Relaxed structures: In5GaPAs5

One point defect at a time was put into In5GaPAs5: As vacancy (site 3 of 5); As vacancy (site 5 of 5); As-on-In antisite (site 5 of 5). The perfect cell has 36 atoms. Its lattice was held, and the atoms relaxed.

In5GaPAs5 (P3m1), relaxed in r2SCAN (VASP):
{"group": "P3m1", "cell": {"a": 4.246, "c": 20.834}, "sites": [["As", "1a", 0, 0, 0.01], ["As", "1a", 0, 0, 0.4976], ["As", "1b", "1/3", "2/3", 0.3268], ["As", "1b", "1/3", "2/3", 0.8394], ["As", "1c", "2/3", "1/3", 0.6685], ["Ga", "1a", 0, 0, 0.1277], ["In", "1a", 0, 0, 0.6241], ["In", "1b", "1/3", "2/3", 0.4532], ["In", "1b", "1/3", "2/3", 0.966], ["In", "1c", "2/3", "1/3", 0.2823], ["In", "1c", "2/3", "1/3", 0.7951], ["P", "1c", "2/3", "1/3", 0.1592]]}

In5GaPAs5 (P3m1), relaxed in PBEsol (VASP):
{"group": "P3m1", "cell": {"a": 4.232, "c": 20.789}, "sites": [["As", "1a", 0, 0, 0.5024], ["As", "1a", 0, 0, 0.9898], ["As", "1b", "1/3", "2/3", 0.3313], ["As", "1c", "2/3", "1/3", 0.1604], ["As", "1c", "2/3", "1/3", 0.6733], ["Ga", "1a", 0, 0, 0.8718], ["In", "1a", 0, 0, 0.376], ["In", "1b", "1/3", "2/3", 0.2048], ["In", "1b", "1/3", "2/3", 0.7183], ["In", "1c", "2/3", "1/3", 0.0339], ["In", "1c", "2/3", "1/3", 0.5471], ["P", "1b", "1/3", "2/3", 0.841]]}

A neutral As vacancy (site 3 of 5) in In5GaPAs5 (P3m1), 36-atom cell, spin-polarized, relaxed in r2SCAN (VASP):
{"group": "P31m", "cell": {"a": 7.355, "c": 20.834}, "sites": [["As", "2b", "1/3", "2/3", 0.6631], ["As", "3c", 0, 0.3346, 0.3285], ["As", "3c", 0, 0.3367, 0.8357], ["As", "3c", 0, 0.6659, 0.0083], ["As", "3c", 0, 0.6689, 0.5017], ["Ga", "3c", 0, 0.6664, 0.1275], ["In", "1a", 0, 0, 0.2838], ["In", "1a", 0, 0, 0.7964], ["In", "2b", "1/3", "2/3", 0.283], ["In", "2b", "1/3", "2/3", 0.7883], ["In", "3c", 0, 0.3319, 0.9638], ["In", "3c", 0, 0.3323, 0.4561], ["In", "3c", 0, 0.7155, 0.63], ["P", "1a", 0, 0, 0.1593], ["P", "2b", "1/3", "2/3", 0.159]]}

A neutral As vacancy (site 3 of 5) in In5GaPAs5 (P3m1), 36-atom cell, spin-polarized, relaxed in PBEsol (VASP):
{"group": "P31m", "cell": {"a": 7.331, "c": 20.789}, "sites": [["As", "2b", "1/3", "2/3", 0.6663], ["As", "3c", 0, 0.3253, 0.8338], ["As", "3c", 0, 0.3347, 0.3294], ["As", "3c", 0, 0.6631, 0.0075], ["As", "3c", 0, 0.6694, 0.504], ["Ga", "3c", 0, 0.6659, 0.1271], ["In", "1a", 0, 0, 0.2836], ["In", "1a", 0, 0, 0.7773], ["In", "2b", "1/3", "2/3", 0.283], ["In", "2b", "1/3", "2/3", 0.7922], ["In", "3c", 0, 0.3277, 0.9619], ["In", "3c", 0, 0.3318, 0.4573], ["In", "3c", 0, 0.7101, 0.6326], ["P", "1a", 0, 0, 0.159], ["P", "2b", "1/3", "2/3", 0.159]]}

A neutral As vacancy (site 5 of 5) in In5GaPAs5 (P3m1), 36-atom cell, spin-polarized, relaxed in r2SCAN (VASP):
{"group": "P31m", "cell": {"a": 7.355, "c": 20.834}, "sites": [["As", "1a", 0, 0, 0.8396], ["As", "2b", "1/3", "2/3", 0.3253], ["As", "2b", "1/3", "2/3", 0.8395], ["As", "3c", 0, 0.3253, 0.4922], ["As", "3c", 0, 0.3349, 0.0128], ["As", "3c", 0, 0.6631, 0.6659], ["Ga", "3c", 0, 0.3303, 0.132], ["In", "1a", 0, 0, 0.4357], ["In", "1a", 0, 0, 0.9681], ["In", "2b", "1/3", "2/3", 0.4511], ["In", "2b", "1/3", "2/3", 0.9672], ["In", "3c", 0, 0.3277, 0.6202], ["In", "3c", 0, 0.6664, 0.7939], ["In", "3c", 0, 0.7026, 0.2897], ["P", "3c", 0, 0.6724, 0.1646]]}

A neutral As vacancy (site 5 of 5) in In5GaPAs5 (P3m1), 36-atom cell, spin-polarized, relaxed in PBEsol (VASP):
{"group": "P31m", "cell": {"a": 7.331, "c": 20.789}, "sites": [["As", "1a", 0, 0, 0.8397], ["As", "2b", "1/3", "2/3", 0.3258], ["As", "2b", "1/3", "2/3", 0.8395], ["As", "3c", 0, 0.322, 0.4915], ["As", "3c", 0, 0.3351, 0.0133], ["As", "3c", 0, 0.6622, 0.6656], ["Ga", "3c", 0, 0.331, 0.1329], ["In", "1a", 0, 0, 0.431], ["In", "1a", 0, 0, 0.9683], ["In", "2b", "1/3", "2/3", 0.4518], ["In", "2b", "1/3", "2/3", 0.9672], ["In", "3c", 0, 0.3265, 0.6196], ["In", "3c", 0, 0.6664, 0.7936], ["In", "3c", 0, 0.7047, 0.2903], ["P", "3c", 0, 0.6726, 0.1652]]}

A neutral As-on-In antisite (site 5 of 5) in In5GaPAs5 (P3m1), 36-atom cell, spin-polarized, relaxed in r2SCAN (VASP):
{"group": "P31m", "cell": {"a": 7.355, "c": 20.834}, "sites": [["As", "1a", 0, 0, 0.281], ["As", "1a", 0, 0, 0.6688], ["As", "2b", "1/3", "2/3", 0.6686], ["As", "3c", 0, 0.3302, 0.3264], ["As", "3c", 0, 0.3336, 0.8397], ["As", "3c", 0, 0.6653, 0.4976], ["As", "3c", 0, 0.6672, 0.0103], ["Ga", "3c", 0, 0.6662, 0.128], ["In", "1a", 0, 0, 0.7955], ["In", "2b", "1/3", "2/3", 0.2811], ["In", "2b", "1/3", "2/3", 0.7953], ["In", "3c", 0, 0.3314, 0.4535], ["In", "3c", 0, 0.3338, 0.9663], ["In", "3c", 0, 0.6668, 0.6244], ["P", "1a", 0, 0, 0.1584], ["P", "2b", "1/3", "2/3", 0.1587]]}

A neutral As-on-In antisite (site 5 of 5) in In5GaPAs5 (P3m1), 36-atom cell, spin-polarized, relaxed in PBEsol (VASP):
{"group": "P31m", "cell": {"a": 7.331, "c": 20.789}, "sites": [["As", "1a", 0, 0, 0.2805], ["As", "1a", 0, 0, 0.669], ["As", "2b", "1/3", "2/3", 0.6688], ["As", "3c", 0, 0.3289, 0.3261], ["As", "3c", 0, 0.3337, 0.8399], ["As", "3c", 0, 0.6648, 0.4975], ["As", "3c", 0, 0.6676, 0.0106], ["Ga", "3c", 0, 0.6661, 0.1285], ["In", "1a", 0, 0, 0.7956], ["In", "2b", "1/3", "2/3", 0.2808], ["In", "2b", "1/3", "2/3", 0.7953], ["In", "3c", 0, 0.3308, 0.4533], ["In", "3c", 0, 0.3341, 0.9664], ["In", "3c", 0, 0.6668, 0.6244], ["P", "1a", 0, 0, 0.1585], ["P", "2b", "1/3", "2/3", 0.1585]]}
